Relaxed structures: TlI3

Films of TlI3 with (001) faces were cut to different thicknesses. Each has the bulk's composition, and bare surfaces. The in-plane lattice was held at the bulk's, and all atoms relaxed.

TlI3 (Pnma), relaxed in HSE06:
{"group": "Pnma", "cell": {"a": 10.632, "b": 6.572, "c": 9.915}, "sites": [["I", "4c", 0.0782, 0.75, 0.2706], ["I", "4c", 0.1274, 0.25, 0.549], ["I", "4c", 0.1523, 0.75, 0.8576], ["Tl", "4c", 0.1732, 0.25, 0.0252]]}

TlI3 (Pnma), relaxed in PBEsol:
{"group": "Pnma", "cell": {"a": 10.284, "b": 6.216, "c": 9.573}, "sites": [["I", "4c", 0.0895, 0.75, 0.2643], ["I", "4c", 0.1256, 0.25, 0.5479], ["I", "4c", 0.1473, 0.75, 0.8503], ["Tl", "4c", 0.1735, 0.25, 0.0328]]}

TlI3 (Pnma), relaxed in r2SCAN:
{"group": "Pnma", "cell": {"a": 10.571, "b": 6.494, "c": 9.746}, "sites": [["I", "4c", 0.0814, 0.75, 0.2662], ["I", "4c", 0.1261, 0.25, 0.5446], ["I", "4c", 0.1513, 0.75, 0.8485], ["Tl", "4c", 0.1722, 0.25, 0.0237]]}

The (001) surface of TlI3 (Pnma), 4.8 Å film, relaxed in HSE06:
8
Lattice="10.6351 0 0 0 6.5578 0 0 0 17.5132" pbc="T T F"
I 9.773 1.639 6.248
I 1.45 1.639 7.856
I 6.694 4.918 7.921
Tl 3.138 4.918 8.7
Tl 7.497 1.639 8.813
I 3.941 1.639 9.592
I 9.185 4.918 9.657
I 0.862 4.918 11.265

The (001) surface of TlI3 (Pnma), 4.8 Å film, relaxed in PBEsol:
8
Lattice="10.2857 0 0 0 6.216 0 0 0 17.5132" pbc="T T F"
I 9.267 1.554 6.401
I 6.474 4.662 7.843
I 1.328 1.554 8.013
Tl 3.017 4.662 8.513
Tl 7.268 1.554 9
I 8.958 4.662 9.5
I 3.811 1.554 9.67
I 1.018 4.662 11.112

The (001) surface of TlI3 (Pnma), 4.8 Å film, relaxed in r2SCAN:
8
Lattice="10.5718 0 0 0 6.4943 0 0 0 17.5132" pbc="T T F"
I 9.561 1.624 6.336
I 1.366 1.624 7.938
I 6.669 4.871 7.924
Tl 3.074 4.871 8.551
Tl 7.498 1.624 8.962
I 3.903 1.624 9.589
I 9.206 4.871 9.575
I 1.011 4.871 11.177

The (001) surface of TlI3 (Pnma), 9.6 Å film, relaxed in HSE06:
16
Lattice="10.6351 0 0 0 6.5578 0 0 0 22.2995" pbc="T T F"
I 9.747 1.639 6.305
I 6.783 4.918 7.26
I 1.347 1.639 7.966
Tl 3.634 4.918 8.798
Tl 7.452 1.639 9.033
I 9.119 4.918 9.077
I 3.769 1.639 9.887
I 0.688 4.918 10.909
I 6.006 4.918 11.391
I 9.086 1.639 12.413
I 3.802 4.918 13.223
Tl 2.135 1.639 13.266
Tl 8.952 4.918 13.502
I 6.665 1.639 14.334
I 1.466 4.918 15.039
I 4.43 1.639 15.995

The (001) surface of TlI3 (Pnma), 9.6 Å film, relaxed in PBEsol:
16
Lattice="10.2857 0 0 0 6.216 0 0 0 22.2995" pbc="T T F"
I 9.354 1.554 6.444
I 6.544 4.662 7.315
I 1.306 1.554 8.156
Tl 3.447 4.662 8.771
Tl 7.16 1.554 9.065
I 8.879 4.662 9.157
I 3.666 1.554 10.039
I 0.787 4.662 11.012
I 5.93 4.662 11.288
I 8.809 1.554 12.261
I 3.736 4.662 13.142
Tl 2.017 1.554 13.234
Tl 8.59 4.662 13.529
I 6.449 1.554 14.144
I 1.401 4.662 14.984
I 4.211 1.554 15.856

The (001) surface of TlI3 (Pnma), 9.6 Å film, relaxed in r2SCAN:
16
Lattice="10.5718 0 0 0 6.4943 0 0 0 22.2995" pbc="T T F"
I 9.655 1.624 6.346
I 6.729 4.871 7.254
I 1.329 1.624 8.06
Tl 3.581 4.871 8.802
Tl 7.412 1.624 9.041
I 9.091 4.871 9.085
I 3.754 1.624 9.97
I 0.736 4.871 10.951
I 6.022 4.871 11.348
I 9.04 1.624 12.329
I 3.805 4.871 13.215
Tl 2.126 1.624 13.258
Tl 8.867 4.871 13.498
I 6.615 1.624 14.24
I 1.443 4.871 15.045
I 4.369 1.624 15.953

The (001) surface of TlI3 (Pnma), 14.4 Å film, relaxed in HSE06:
24
Lattice="10.6351 0 0 0 6.5578 0 0 0 27.0858" pbc="T T F"
I 9.884 1.639 6.182
I 6.85 4.918 7.174
I 1.452 1.639 7.895
Tl 7.496 1.639 8.792
Tl 3.661 4.918 8.759
I 9.192 4.918 9.017
I 3.83 1.639 9.852
I 0.737 4.918 10.861
I 6.194 4.918 11.306
I 9.033 1.639 12.176
I 3.974 4.918 13.05
Tl 1.835 1.639 13.149
Tl 8.8 4.918 13.937
I 6.661 1.639 14.036
I 1.602 4.918 14.91
I 4.442 1.639 15.78
I 9.899 1.639 16.225
I 6.806 4.918 17.234
I 1.443 1.639 18.068
Tl 6.975 1.639 18.326
Tl 3.139 4.918 18.294
I 9.183 4.918 19.191
I 3.785 1.639 19.912
I 0.751 4.918 20.903

The (001) surface of TlI3 (Pnma), 14.4 Å film, relaxed in PBEsol:
24
Lattice="10.2857 0 0 0 6.216 0 0 0 27.0858" pbc="T T F"
I 9.471 1.554 6.425
I 6.619 4.662 7.296
I 1.402 1.554 8.165
Tl 3.507 4.662 8.793
Tl 7.209 1.554 8.987
I 8.948 4.662 9.157
I 3.737 1.554 10.079
I 0.853 4.662 11.01
I 6.086 4.662 11.292
I 8.788 1.554 12.155
I 3.862 4.662 13.077
Tl 1.816 1.554 13.15
Tl 8.47 4.662 13.935
I 6.424 1.554 14.009
I 1.497 4.662 14.93
I 4.2 1.554 15.794
I 9.432 1.554 16.075
I 6.549 4.662 17.006
I 1.338 1.554 17.929
Tl 3.077 4.662 18.098
Tl 6.779 1.554 18.293
I 8.883 4.662 18.92
I 3.667 1.554 19.79
I 0.815 4.662 20.661

The (001) surface of TlI3 (Pnma), 14.4 Å film, relaxed in r2SCAN:
24
Lattice="10.5718 0 0 0 6.4943 0 0 0 27.0858" pbc="T T F"
I 9.788 1.624 6.274
I 6.798 4.871 7.188
I 1.43 1.624 8.035
Tl 3.615 4.871 8.809
Tl 7.444 1.624 8.866
I 9.157 4.871 9.041
I 3.813 1.624 9.989
I 0.776 4.871 10.931
I 6.199 4.871 11.298
I 8.997 1.624 12.131
I 3.966 4.871 13.089
Tl 1.845 1.624 13.163
Tl 8.727 4.871 13.923
I 6.606 1.624 13.997
I 1.575 4.871 14.955
I 4.373 1.624 15.788
I 9.795 1.624 16.155
I 6.759 4.871 17.097
I 1.415 1.624 18.045
Tl 3.127 4.871 18.22
Tl 6.956 1.624 18.277
I 9.142 4.871 19.051
I 3.774 1.624 19.898
I 0.784 4.871 20.812

The (001) surface of TlI3 (Pnma), 19.1 Å film, relaxed in HSE06:
32
Lattice="10.6351 0 0 0 6.5578 0 0 0 31.8721" pbc="T T F"
I 9.826 1.639 6.104
I 6.807 4.918 7.088
I 1.396 1.639 7.81
Tl 7.455 1.639 8.744
Tl 3.638 4.918 8.677
I 9.147 4.918 8.923
I 3.782 1.639 9.764
I 0.692 4.918 10.774
I 6.121 4.918 11.209
I 9.007 1.639 12.09
Tl 1.896 1.639 13.03
I 3.905 4.918 12.982
Tl 8.845 4.918 13.668
I 6.612 1.639 13.961
I 1.563 4.918 14.844
I 4.392 1.639 15.686
I 9.709 1.639 16.186
I 6.881 4.918 17.028
I 1.294 1.639 17.911
Tl 3.528 4.918 18.204
Tl 7.213 1.639 18.842
I 9.223 4.918 18.89
I 3.69 1.639 19.782
I 0.803 4.918 20.663
I 6.009 4.918 21.098
I 9.099 1.639 22.109
I 3.829 4.918 22.949
Tl 2.137 1.639 23.128
Tl 8.955 4.918 23.195
I 6.714 1.639 24.062
I 1.489 4.918 24.784
I 4.508 1.639 25.768

The (001) surface of TlI3 (Pnma), 19.1 Å film, relaxed in PBEsol:
32
Lattice="10.2857 0 0 0 6.216 0 0 0 31.8721" pbc="T T F"
I 9.429 1.554 6.414
I 6.581 4.662 7.286
I 1.361 1.554 8.154
Tl 3.466 4.662 8.78
Tl 7.17 1.554 8.984
I 8.907 4.662 9.145
I 3.694 1.554 10.071
I 0.813 4.662 11.001
I 6.03 4.662 11.281
I 8.748 1.554 12.138
Tl 1.803 1.554 13.137
I 3.813 4.662 13.079
Tl 8.464 4.662 13.869
I 6.386 1.554 14.006
I 1.464 4.662 14.946
I 4.157 1.554 15.778
I 9.3 1.554 16.094
I 6.607 4.662 16.926
I 1.243 1.554 17.866
Tl 3.321 4.662 18.003
Tl 6.945 1.554 18.735
I 8.956 4.662 18.793
I 3.605 1.554 19.734
I 0.887 4.662 20.591
I 5.956 4.662 20.871
I 8.837 1.554 21.801
I 3.764 4.662 22.727
Tl 2.027 1.554 22.888
Tl 8.609 4.662 23.092
I 6.504 1.554 23.718
I 1.438 4.662 24.586
I 4.286 1.554 25.458

The (001) surface of TlI3 (Pnma), 19.1 Å film, relaxed in r2SCAN:
32
Lattice="10.5718 0 0 0 6.4943 0 0 0 31.8721" pbc="T T F"
I 9.742 1.624 6.236
I 6.76 4.871 7.149
I 1.382 1.624 7.999
Tl 7.402 1.624 8.828
Tl 3.577 4.871 8.762
I 9.117 4.871 8.997
I 3.763 1.624 9.954
I 0.741 4.871 10.888
I 6.135 4.871 11.252
I 8.964 1.624 12.071
Tl 1.858 1.624 13.138
I 3.911 4.871 13.065
Tl 8.752 4.871 13.754
I 6.57 1.624 13.952
I 1.546 4.871 14.945
I 4.354 1.624 15.755
I 9.64 1.624 16.117
I 6.832 4.871 16.927
I 1.284 1.624 17.92
Tl 3.466 4.871 18.118
Tl 7.144 1.624 18.734
I 9.197 4.871 18.807
I 3.678 1.624 19.801
I 0.85 4.871 20.62
I 6.027 4.871 20.984
I 9.049 1.624 21.918
I 3.831 4.871 22.875
Tl 2.116 1.624 23.044
Tl 8.863 4.871 23.11
I 6.668 1.624 23.873
I 1.474 4.871 24.724
I 4.456 1.624 25.636
